Cubic MgHfPtZn from first principles

The starting structure is a calculated one from the Open Quantum Materials Database.

r2SCAN: meta-GGA DFT (our DFT code), gave the structure
HSE06: hybrid DFT (our DFT code), relaxed for itself

Computing times, on virtual CPUs of a shared AMD EPYC server
Method | k-points | One run
r2SCAN (our DFT code) | 10×10×10 | 34 s on 1 CPU
revTPSS (VASP) | 10×10×10 | not given
HSE06 (our DFT code) | 8×8×8 | 34 s on 4 CPUs
One run is the wall time to compute the 4-atom cell from scratch, at fixed geometry with those k-points, plus any analysis of its bands, orbitals and charges, which differs between methods.

The plasma energy is the unscreened one, from the bands' slopes on the Fermi surface, which was sampled on a fine grid of its own, and not on the k-mesh. It is not the plasmon's energy, which is shifted by transitions between bands. Among metals that have been measured, Drude fits to optical data mostly come within 10% of such values for simple and noble metals. They are up to about 40% lower for transition metals and their compounds, and lower still for strongly correlated ones. Spin-orbit coupling can matter with Hf and Pt: in tests on metals with 5d elements, it lowered the plasma energy by 5% typically and 17% at most. The resistivity is only the part that phonons cause in a perfect, ordered crystal, by the Boltzmann equation with harmonic phonons and no thermal expansion. ABINIT's is scaled to our DFT code's PBEsol plasma energy. In tests, half of 74 compounds measured 1.1 to 2 times r2SCAN's value, or 1.2 to 2.1 times PBEsol's, in part from their defects. A quarter measured more, carbides often several times as much, and a few about a third less than was computed. Spin-orbit coupling is left out, and can matter with Hf or Pt: in tests with Ta, W, Re, Ir and Pt, leaving it out put the resistivity 4 to 36% low. HSE06 tends to make a metal's bands too wide and its moments too large, so a GGA is often nearer to measurement.

data_MgHfPtZn
_symmetry_space_group_name_H-M 'F-43m'
_symmetry_Int_Tables_number 216
_cell_length_a 6.463
_cell_length_b 6.463
_cell_length_c 6.463
_cell_angle_alpha 90
_cell_angle_beta 90
_cell_angle_gamma 90
loop_
_atom_site_label
_atom_site_fract_x
_atom_site_fract_y
_atom_site_fract_z
Mg1 0 0 0
Zn1 0.25 0.25 0.75
Hf1 0 0 0.5
Pt1 0.25 0.25 0.25

Property | Method and value
Formation energy (eV/atom) | r2SCAN gives −0.682, HSE06 gives −0.700
Volume per atom (Å³) | r2SCAN gives 16.87, HSE06 gives 17.00
Resistivity from phonons at 300 K (mean over directions), in μΩ cm | r2SCAN gives 42.1
Drude plasma energy (mean over directions), in eV | r2SCAN gives 3.92

It has no band gap in r2SCAN. It has none in HSE06 either.

At 0 K, r2SCAN finds no imaginary vibration in a supercell of 256 atoms.